Computed properties of V2CSn (R-3m)

The starting structure is a calculated one from the Alexandria database (agm003637738).

Structure relaxed by r2SCAN in a DFT program. Relaxed separately: the hybrid HSE06.

Computing times, on virtual CPUs of a shared AMD EPYC server
Method | k-points | One run
r2SCAN | 13×13×13 | 47 s on 1 CPU
r2SCAN+SOC | 13×13×13 | 91 s on 1 CPU
HSE06 | 11×11×11 | 29 s on 6 CPUs
PBEsol+DMFT (w2dynamics) | 14×14×14 | not given
One run is the wall time to compute the 4-atom cell from scratch, at fixed geometry with those k-points, plus any analysis of its bands, orbitals and charges, which differs between methods. DMFT's k-points and times are for primitive cells, which can have fewer atoms, and one run covers its bands and all the iterations of its loop.

The formation energy's elemental references include diamond-cubic C. The plasma energy is the unscreened one, from the bands' slopes on the Fermi surface, which was sampled on a fine grid of its own, and not on the k-mesh. It is not the plasmon's energy, which is shifted by transitions between bands. Among metals that have been measured, Drude fits to optical data mostly come within 10% of such values for simple and noble metals. They are up to about 40% lower for transition metals and their compounds, and lower still for strongly correlated ones. The mean over directions is a root mean square. The resistivity is only the part that phonons cause in a perfect, ordered crystal, by the Boltzmann equation with harmonic phonons and no thermal expansion. In tests, half of 74 compounds measured 1.1 to 2 times r2SCAN's value, or 1.2 to 2.1 times PBEsol's, in part from their defects. A quarter measured more, carbides often several times as much, and a few about a third less than was computed. With a mean free path under about 3 nm a real metal's resistivity begins to saturate. That is left out, and may be why PBEsol puts titanium's and vanadium's about 25% high. Vanadium's is 60% high in r2SCAN, which makes its coupling too strong. The mean over directions is the inverse of the mean conductivity, and is near a polycrystal's value. HSE06 tends to make a metal's bands too wide and its moments too large, so a GGA is often nearer to measurement.

Method | Formation energy (eV/atom) | Volume per atom (Å³) | Resistivity from phonons at 300 K (mean over directions), in μΩ cm | Drude plasma energy (mean over directions), in eV
r2SCAN | −0.387 | 13.72 | 33.2 | 4.90
HSE06 | −0.404 | 13.58 | n/a | n/a

It has no band gap in r2SCAN, and the states at the Fermi level are mainly V d. It has none in HSE06 either. Dynamical mean-field theory (PBEsol+DMFT in w2dynamics; U = 4.9 eV and J = 0.64 eV on V d) describes the paramagnet at 600 K. Such results depend on U and J. The paramagnet is a Fermi liquid. It has a mass enhancement of 1.3 and no large unscreened d moment.

A sample of this composition has been made, with a cell that fits P63/mmc (quoted by Hadi et al., 2020).

At 0 K, r2SCAN finds no imaginary vibration in a supercell of 500 atoms.

Trigonal, R-3m (No. 166, hexagonal axes), with a = 3.110 Å, c = 19.652 Å
C 3b (0, 0, 1/2)
V 6c (0, 0, 0.2152)
Sn 3a (0, 0, 0)